Relaxed structures from a DFT study of SiGe (F-43m) with Bi on 3.7% of the Si sites (8.7×10²⁰ cm⁻³); ordered alloy, periodic array of neutral dopants, at the undoped r2SCAN lattice

They can include metastable forms, forms that only their symmetry keeps from distorting, and reference structures, such as a clean host or a free molecule. Many lattices were held, and may come from another functional.

A doped cell (BiGe27Si26), relaxed in r2SCAN on the undoped crystal's lattice:
{"group": "F-43m", "cell": {"a": 16.64}, "sites": [["Bi", "4c", 0.25, 0.25, 0.25], ["Ge", "4a", 0, 0, 0], ["Ge", "16e", 0.1576, 0.1576, 0.3424], ["Ge", "16e", 0.1667, 0.1667, 0.6667], ["Ge", "24f", 0, 0, 0.3335], ["Ge", "48h", 0.0004, 0.1668, 0.8332], ["Si", "16e", 0.0833, 0.0833, 0.9167], ["Si", "16e", 0.0834, 0.0834, 0.5834], ["Si", "24g", 0.0837, 0.25, 0.75], ["Si", "48h", 0.0816, 0.0816, 0.249]]}
